Relaxed structures: B6O

In B6O, every O atom was replaced by P or As. Each began in the structure of B6O, and the atoms and the lattice relaxed within its symmetry.

B6O (R-3m), relaxed in PBEsol (Quantum ESPRESSO):
{"group": "R-3m", "cell": {"a": 5.37, "c": 12.261}, "sites": [["B", "18h", 0.0174, 0.5087, 0.307], ["B", "18h", 0.1104, 0.2207, 0.8875], ["O", "6c", 0, 0, 0.3784]]}

B6P (R-3m), relaxed in PBEsol (Quantum ESPRESSO):
{"group": "R-3m", "cell": {"a": 5.971, "c": 11.792}, "sites": [["B", "18h", 0.0224, 0.5112, 0.6951], ["B", "18h", 0.1043, 0.2087, 0.8824], ["P", "6c", 0, 0, 0.4051]]}

B6As (R-3m), relaxed in PBEsol (Quantum ESPRESSO):
{"group": "R-3m", "cell": {"a": 6.133, "c": 11.85}, "sites": [["As", "6c", 0, 0, 0.399], ["B", "18h", 0.0333, 0.5167, 0.6946], ["B", "18h", 0.1029, 0.2059, 0.8813]]}
